Relaxed structures: Na2UF6

In Na2UF6, every U atom was replaced by Hf, W or Th. Each began in the structure of Na2UF6, and the atoms and the lattice relaxed within its symmetry.

Na2UF6 (Immm), spin-polarized, relaxed in PBEsol (our DFT code):
{"group": "Immm", "cell": {"a": 4.024, "b": 5.536, "c": 11.273}, "sites": [["F", "4h", 0, 0.2754, 0.5], ["F", "8l", 0, 0.2444, 0.1534], ["Na", "4i", 0, 0, 0.3299], ["U", "2a", 0, 0, 0]]}

Na2UF6 (Immm), spin-polarized, relaxed in r2SCAN (our DFT code):
{"group": "Immm", "cell": {"a": 4.044, "b": 5.512, "c": 11.173}, "sites": [["F", "4h", 0, 0.2711, 0.5], ["F", "8l", 0, 0.2467, 0.1551], ["Na", "4i", 0, 0, 0.3305], ["U", "2a", 0, 0, 0]]}

Na2UF6 (Immm), spin-polarized, relaxed in r2SCAN-L (VASP):
{"group": "Immm", "cell": {"a": 4.039, "b": 5.487, "c": 11.124}, "sites": [["F", "4h", 0, 0.2698, 0.5], ["F", "8l", 0, 0.2484, 0.1559], ["Na", "4i", 0, 0, 0.3302], ["U", "2a", 0, 0, 0]]}

Na2HfF6 (Immm), unstable to distortion according to a learned potential, relaxed in r2SCAN (our DFT code):
{"group": "Immm", "cell": {"a": 3.741, "b": 5.368, "c": 11.026}, "sites": [["F", "4h", 0, 0.2859, 0.5], ["F", "8l", 0, 0.2349, 0.1469], ["Hf", "2a", 0, 0, 0], ["Na", "4i", 0, 0, 0.3284]]}

Na2HfF6 (Immm), unstable to distortion according to a learned potential, relaxed in r2SCAN-L (VASP):
{"group": "Immm", "cell": {"a": 3.727, "b": 5.341, "c": 10.965}, "sites": [["F", "4h", 0, 0.2856, 0.5], ["F", "8l", 0, 0.2355, 0.1472], ["Hf", "2a", 0, 0, 0], ["Na", "4i", 0, 0, 0.3283]]}

Na2WF6 (Immm), relaxed in PBEsol (our DFT code):
{"group": "Immm", "cell": {"a": 3.613, "b": 5.362, "c": 11.211}, "sites": [["F", "4h", 0, 0.2945, 0.5], ["F", "8l", 0, 0.2278, 0.1451], ["Na", "4i", 0, 0, 0.326], ["W", "2a", 0, 0, 0]]}

Na2WF6 (Immm), relaxed in r2SCAN (our DFT code):
{"group": "Immm", "cell": {"a": 3.621, "b": 5.312, "c": 11.127}, "sites": [["F", "4h", 0, 0.2915, 0.5], ["F", "8l", 0, 0.2298, 0.1462], ["Na", "4i", 0, 0, 0.3265], ["W", "2a", 0, 0, 0]]}

Na2WF6 (Immm), relaxed in r2SCAN-L (VASP):
{"group": "Immm", "cell": {"a": 3.637, "b": 5.295, "c": 11.113}, "sites": [["F", "4h", 0, 0.2888, 0.5], ["F", "8l", 0, 0.2321, 0.1475], ["Na", "4i", 0, 0, 0.3261], ["W", "2a", 0, 0, 0]]}

Na2ThF6 (Immm), relaxed in PBEsol (our DFT code):
{"group": "Immm", "cell": {"a": 4.046, "b": 5.557, "c": 11.555}, "sites": [["F", "4h", 0, 0.27, 0.5], ["F", "8l", 0, 0.2444, 0.1556], ["Na", "4i", 0, 0, 0.3253], ["Th", "2a", 0, 0, 0]]}

Na2ThF6 (Immm), relaxed in r2SCAN (our DFT code):
{"group": "Immm", "cell": {"a": 4.063, "b": 5.525, "c": 11.477}, "sites": [["F", "4h", 0, 0.2667, 0.5], ["F", "8l", 0, 0.2466, 0.1573], ["Na", "4i", 0, 0, 0.3257], ["Th", "2a", 0, 0, 0]]}

Na2ThF6 (Immm), relaxed in r2SCAN-L (VASP):
{"group": "Immm", "cell": {"a": 4.056, "b": 5.504, "c": 11.436}, "sites": [["F", "4h", 0, 0.2651, 0.5], ["F", "8l", 0, 0.2478, 0.1582], ["Na", "4i", 0, 0, 0.3257], ["Th", "2a", 0, 0, 0]]}

Na2WF6 (Immm), held on the lattice of Na2UF6, relaxed in PBEsol (our DFT code):
{"group": "Immm", "cell": {"a": 4.024, "b": 5.536, "c": 11.272}, "sites": [["F", "4h", 0, 0.2986, 0.5], ["F", "8l", 0, 0.2286, 0.138], ["Na", "4i", 0, 0, 0.3375], ["W", "2a", 0, 0, 0]]}

Na2WF6 (Immm), held on the lattice of Na2UF6, relaxed in r2SCAN (our DFT code):
{"group": "Immm", "cell": {"a": 4.043, "b": 5.512, "c": 11.174}, "sites": [["F", "4h", 0, 0.296, 0.5], ["F", "8l", 0, 0.2331, 0.1376], ["Na", "4i", 0, 0, 0.3384], ["W", "2a", 0, 0, 0]]}

Na2WF6 (Immm), held on the lattice of Na2UF6, relaxed in r2SCAN-L (VASP):
{"group": "Immm", "cell": {"a": 4.039, "b": 5.487, "c": 11.123}, "sites": [["F", "4h", 0, 0.2946, 0.5], ["F", "8l", 0, 0.2337, 0.1408], ["Na", "4i", 0, 0, 0.3359], ["W", "2a", 0, 0, 0]]}
